Tetragonal Sr4MgSe5 from first principles

This crystal was modelled from Sr4CaS5 (I4/mmm) by replacing Ca by Mg, then replacing S by Se.

We optimised the atoms and lattice with plane-wave HSE06 in VASP, keeping the symmetry. We then ran OFR2 (VASP) on the result. For comparison we relaxed it with r2SCAN (VASP) and the machine-learned potential MACE-MPA-0.

Computing times, on virtual CPUs of a shared Intel Xeon server
Method | k-points | One run
HSE06 (VASP) | 4×4×4 | 15 min on 16 CPUs
r2SCAN (VASP) | 6×6×6 | 3 min on 2 CPUs
OFR2 (VASP) | 6×6×6 | 7.3 min on 1 CPU
TPSS (VASP) | 6×6×6 | 42 min on 1 CPU
MACE-MPA-0 | n/a | under 1 s on 1 CPU
One run is the wall time to compute the 10-atom cell from scratch, at fixed geometry with those k-points, plus any analysis of its bands, orbitals and charges, which differs between methods. Semilocal runs correct the energies, forces and stresses of HSE06 (VASP) for a coarse k-mesh, and a single run's time leaves them out.

A machine-learned potential finds that this structure, once disturbed, distorts and gains at least 14 meV per atom. OFR2 is an orbital-free form of r2SCAN, made for metals, which takes the density's Laplacian in place of the kinetic energy density. OFR2 typically makes a semiconductor's gap 1.0 eV too narrow. The HSE06 k-mesh is coarse, which can put its gap about 0.05 eV off.

The crystal is tetragonal (I4/mmm). Its primitive cell in extended XYZ format, in Å:
10
Lattice="0 -4.3681 0 -4.3681 0 0 2.1841 -2.1841 -15.2141" pbc="T T T"
Se -2.184 -2.184 0
Se -2.184 -2.184 -12.418
Se 0 -4.368 -2.796
Se -2.184 -2.184 -6.06
Se 0 -4.368 -9.154
Mg 0 0 0
Sr -2.184 -2.184 -9.206
Sr 0 -4.368 -6.008
Sr -2.184 -2.184 -2.921
Sr 0 -4.368 -12.293

Sr has 6 Se at 2.92 to 3.21 Å; Mg has 6 Se at 2.80 to 3.09 Å.

Band gap (eV): HSE06 gives 2.88, r2SCAN gives 2.46, OFR2 gives 2.21
Formation energy (eV/atom): HSE06 gives −2.022, r2SCAN gives −2.120, MACE-MPA-0 gives −1.853
Volume per atom (Å³): HSE06 gives 29.03, r2SCAN gives 29.13, MACE-MPA-0 gives 29.52
Bulk modulus (GPa): MACE-MPA-0 gives 45
Harmonic-mean electron mass (m_e): r2SCAN gives 0.422, OFR2 gives 0.430
Harmonic-mean hole mass (m_e): r2SCAN gives 0.55, OFR2 gives 0.54

In HSE06 the gap is nearly direct; the valence edge is mainly Se p; the conduction edge is mainly Sr d.

At 0 K, MACE-MPA-0 finds it unstable, with imaginary vibration at the zone centre (down to 129i cm⁻¹).